Relaxed structures: BeTeO4

One point defect at a time was put into BeTeO4: O vacancy; Te vacancy. The perfect cell has 30 atoms. Its lattice was held, and the atoms relaxed.

A neutral O vacancy in BeTeO4 (I-4), 30-atom cell, relaxed in r2SCAN:
29
Lattice="0 -7.3727 0 2.4556 3.6863 -7.3668 7.3668 -3.6863 2.4556" pbc="T T T"
O 3.677 -2.724 -6.612
O 5.552 -0.958 -6.23
O 3.6 0.949 -5.677
Be 7.402 -5.443 -4.986
Be 2.456 1.813 -4.926
Te 4.939 0.056 -4.831
O 6.297 -6.356 -4.126
O 3.277 -4.693 -3.817
O 8.189 -4.664 -3.78
O 9.033 -1.041 -3.614
O 4.187 -0.936 -3.511
O 1.184 -2.725 -3.25
O 6.074 -2.696 -3.194
Te 2.519 -3.693 -2.508
Te 7.393 -3.703 -2.456
Be 4.993 -1.812 -2.348
O 3.802 -2.74 -1.659
O 8.715 -2.731 -1.671
O 1.82 -4.86 -1.288
O 0.811 -1.006 -1.336
O 6.621 -4.72 -1.161
O 5.665 -1.001 -1.197
Te 4.78 -7.193 -0.065
Be 7.359 -5.604 0.004
Be 2.053 -5.263 0.166
O 6.276 -6.455 0.753
O 4.197 -8.294 1.301
O 6.021 -10.118 1.633
Te 7.305 -3.754 2.405

A neutral O vacancy in BeTeO4 (I-4), 30-atom cell, relaxed in PBEsol:
29
Lattice="0 -7.3219 0 2.4756 3.661 -7.4269 7.4269 -3.661 2.4756" pbc="T T T"
O 3.7 -2.694 -6.66
O 5.603 -0.955 -6.297
O 3.626 0.94 -5.731
Be 7.455 -5.408 -5.019
Be 2.477 1.798 -4.972
Te 4.978 0.05 -4.878
O 6.348 -6.316 -4.159
O 3.309 -4.661 -3.863
O 8.247 -4.642 -3.806
O 9.104 -1.046 -3.647
O 4.218 -0.944 -3.548
O 1.19 -2.706 -3.269
O 6.12 -2.671 -3.213
Te 2.547 -3.67 -2.533
Te 7.451 -3.678 -2.47
Be 5.03 -1.792 -2.369
O 3.836 -2.713 -1.67
O 8.791 -2.707 -1.684
O 1.856 -4.863 -1.313
O 0.826 -0.993 -1.349
O 6.675 -4.696 -1.16
O 5.693 -0.979 -1.209
Te 4.822 -7.124 -0.047
Be 7.428 -5.562 0.015
Be 2.072 -5.225 0.158
O 6.336 -6.4 0.773
O 4.23 -8.237 1.318
O 6.062 -10.04 1.645
Te 7.36 -3.726 2.423

A neutral Te vacancy in BeTeO4 (I-4), 30-atom cell, spin-polarized, relaxed in r2SCAN (doubtful: the result may have an error that comes from the set-up or the analysis):
{"group": "I-4", "cell": {"a": 10.982, "c": 7.373}, "sites": [["Be", "2c", 0, 0.5, 0.25], ["Be", "8g", 0.0625, 0.8221, 0.7664], ["O", "8g", 0.0148, 0.3745, 0.3673], ["O", "8g", 0.0256, 0.0543, 0.2121], ["O", "8g", 0.0634, 0.2429, 0.7073], ["O", "8g", 0.1035, 0.7593, 0.9563], ["O", "8g", 0.1671, 0.8026, 0.6151], ["Te", "8g", 0.1314, 0.297, 0.4986]]}

A neutral Te vacancy in BeTeO4 (I-4), 30-atom cell, spin-polarized, relaxed in PBEsol (doubtful: the result may have an error that comes from the set-up or the analysis):
{"group": "I-4", "cell": {"a": 11.071, "c": 7.322}, "sites": [["Be", "2c", 0, 0.5, 0.25], ["Be", "8g", 0.063, 0.8224, 0.7652], ["O", "8g", 0.0162, 0.3744, 0.3656], ["O", "8g", 0.0259, 0.0537, 0.2129], ["O", "8g", 0.0616, 0.2463, 0.7128], ["O", "8g", 0.1066, 0.762, 0.9569], ["O", "8g", 0.1642, 0.8039, 0.6088], ["Te", "8g", 0.1315, 0.2968, 0.5007]]}
